Relaxed structures: Pt2Si

Hydrostatic pressure was applied to Pt2Si. The atoms and the lattice relaxed at each pressure.

Pt2Si (P63/mmc), unstable to distortion according to a learned potential, relaxed in PBE (VASP):
{"group": "P6_3/mmc", "cell": {"a": 4.079, "c": 6.327}, "sites": [["Pt", "2a", 0, 0, 0], ["Pt", "2c", "1/3", "2/3", 0.25], ["Si", "2d", "1/3", "2/3", 0.75]]}

Pt2Si (P63/mmc), at 3 GPa, relaxed in PBE (VASP) (doubtful):
{"group": "P6_3/mmc", "cell": {"a": 4.075, "c": 6.234}, "sites": [["Pt", "2a", 0, 0, 0], ["Pt", "2c", "1/3", "2/3", 0.25], ["Si", "2d", "1/3", "2/3", 0.75]]}

Pt2Si (P63/mmc), at 6 GPa, relaxed in PBE (VASP) (doubtful):
{"group": "P6_3/mmc", "cell": {"a": 4.076, "c": 6.128}, "sites": [["Pt", "2a", 0, 0, 0], ["Pt", "2c", "1/3", "2/3", 0.25], ["Si", "2d", "1/3", "2/3", 0.75]]}

Pt2Si (P63/mmc), at 12 GPa, relaxed in PBE (VASP) (doubtful):
{"group": "P6_3/mmc", "cell": {"a": 4.075, "c": 5.956}, "sites": [["Pt", "2a", 0, 0, 0], ["Pt", "2c", "1/3", "2/3", 0.25], ["Si", "2d", "1/3", "2/3", 0.75]]}
